Relaxed structures: Mg3HgZn4Te8

In Mg3HgZn4Te8, every Te atom was replaced by S or Se. Each began in the structure of Mg3HgZn4Te8, and the atoms and the lattice relaxed within its symmetry.

Mg3HgZn4Te8 (P3m1), relaxed in HSE06 (VASP):
{"group": "P3m1", "cell": {"a": 4.454, "c": 29.363}, "sites": [["Hg", "1a", 0, 0, 0.6241], ["Mg", "1a", 0, 0, 0.372], ["Mg", "1c", "2/3", "1/3", 0.003], ["Mg", "1c", "2/3", "1/3", 0.7537], ["Te", "1a", 0, 0, 0.2186], ["Te", "1a", 0, 0, 0.4675], ["Te", "1a", 0, 0, 0.7201], ["Te", "1a", 0, 0, 0.9691], ["Te", "1c", "2/3", "1/3", 0.0986], ["Te", "1c", "2/3", "1/3", 0.338], ["Te", "1c", "2/3", "1/3", 0.587], ["Te", "1c", "2/3", "1/3", 0.8494], ["Zn", "1a", 0, 0, 0.1275], ["Zn", "1a", 0, 0, 0.8782], ["Zn", "1c", "2/3", "1/3", 0.2471], ["Zn", "1c", "2/3", "1/3", 0.4961]]}

Mg3HgZn4Te8 (P3m1), relaxed in PBEsol (VASP):
{"group": "P3m1", "cell": {"a": 4.412, "c": 29.207}, "sites": [["Hg", "1a", 0, 0, 0.6238], ["Mg", "1a", 0, 0, 0.3721], ["Mg", "1c", "2/3", "1/3", 0.0038], ["Mg", "1c", "2/3", "1/3", 0.7541], ["Te", "1a", 0, 0, 0.2185], ["Te", "1a", 0, 0, 0.4679], ["Te", "1a", 0, 0, 0.7194], ["Te", "1a", 0, 0, 0.9686], ["Te", "1c", "2/3", "1/3", 0.0996], ["Te", "1c", "2/3", "1/3", 0.3369], ["Te", "1c", "2/3", "1/3", 0.5862], ["Te", "1c", "2/3", "1/3", 0.85], ["Zn", "1a", 0, 0, 0.1281], ["Zn", "1a", 0, 0, 0.8784], ["Zn", "1c", "2/3", "1/3", 0.2466], ["Zn", "1c", "2/3", "1/3", 0.496]]}

Mg3HgZn4S8 (P3m1), relaxed in HSE06 (VASP):
{"group": "P3m1", "cell": {"a": 3.942, "c": 25.786}, "sites": [["Hg", "1a", 0, 0, 0.6258], ["Mg", "1a", 0, 0, 0.3696], ["Mg", "1c", "2/3", "1/3", 0.0028], ["Mg", "1c", "2/3", "1/3", 0.7558], ["S", "1a", 0, 0, 0.2182], ["S", "1a", 0, 0, 0.4649], ["S", "1a", 0, 0, 0.724], ["S", "1a", 0, 0, 0.971], ["S", "1c", "2/3", "1/3", 0.0981], ["S", "1c", "2/3", "1/3", 0.3377], ["S", "1c", "2/3", "1/3", 0.5844], ["S", "1c", "2/3", "1/3", 0.8511], ["Zn", "1a", 0, 0, 0.1269], ["Zn", "1a", 0, 0, 0.8799], ["Zn", "1c", "2/3", "1/3", 0.2465], ["Zn", "1c", "2/3", "1/3", 0.4933]]}

Mg3HgZn4S8 (P3m1), relaxed in PBEsol (VASP):
{"group": "P3m1", "cell": {"a": 3.907, "c": 25.66}, "sites": [["Hg", "1a", 0, 0, 0.6257], ["Mg", "1a", 0, 0, 0.3696], ["Mg", "1c", "2/3", "1/3", 0.0035], ["Mg", "1c", "2/3", "1/3", 0.7561], ["S", "1a", 0, 0, 0.2183], ["S", "1a", 0, 0, 0.4652], ["S", "1a", 0, 0, 0.7234], ["S", "1a", 0, 0, 0.9705], ["S", "1c", "2/3", "1/3", 0.0992], ["S", "1c", "2/3", "1/3", 0.3366], ["S", "1c", "2/3", "1/3", 0.5834], ["S", "1c", "2/3", "1/3", 0.8518], ["Zn", "1a", 0, 0, 0.1275], ["Zn", "1a", 0, 0, 0.8801], ["Zn", "1c", "2/3", "1/3", 0.2461], ["Zn", "1c", "2/3", "1/3", 0.4931]]}

Mg3HgZn4Se8 (P3m1), relaxed in HSE06 (VASP):
{"group": "P3m1", "cell": {"a": 4.135, "c": 27.106}, "sites": [["Hg", "1a", 0, 0, 0.6254], ["Mg", "1a", 0, 0, 0.3703], ["Mg", "1c", "2/3", "1/3", 0.0028], ["Mg", "1c", "2/3", "1/3", 0.7551], ["Se", "1a", 0, 0, 0.2183], ["Se", "1a", 0, 0, 0.4656], ["Se", "1a", 0, 0, 0.723], ["Se", "1a", 0, 0, 0.9705], ["Se", "1c", "2/3", "1/3", 0.0981], ["Se", "1c", "2/3", "1/3", 0.3379], ["Se", "1c", "2/3", "1/3", 0.5853], ["Se", "1c", "2/3", "1/3", 0.8505], ["Zn", "1a", 0, 0, 0.127], ["Zn", "1a", 0, 0, 0.8794], ["Zn", "1c", "2/3", "1/3", 0.2467], ["Zn", "1c", "2/3", "1/3", 0.4941]]}

Mg3HgZn4Se8 (P3m1), relaxed in PBEsol (VASP):
{"group": "P3m1", "cell": {"a": 4.103, "c": 26.997}, "sites": [["Hg", "1a", 0, 0, 0.6253], ["Mg", "1a", 0, 0, 0.3703], ["Mg", "1c", "2/3", "1/3", 0.0034], ["Mg", "1c", "2/3", "1/3", 0.7555], ["Se", "1a", 0, 0, 0.2183], ["Se", "1a", 0, 0, 0.466], ["Se", "1a", 0, 0, 0.7225], ["Se", "1a", 0, 0, 0.9701], ["Se", "1c", "2/3", "1/3", 0.099], ["Se", "1c", "2/3", "1/3", 0.3368], ["Se", "1c", "2/3", "1/3", 0.5845], ["Se", "1c", "2/3", "1/3", 0.8512], ["Zn", "1a", 0, 0, 0.1274], ["Zn", "1a", 0, 0, 0.8796], ["Zn", "1c", "2/3", "1/3", 0.2462], ["Zn", "1c", "2/3", "1/3", 0.4939]]}
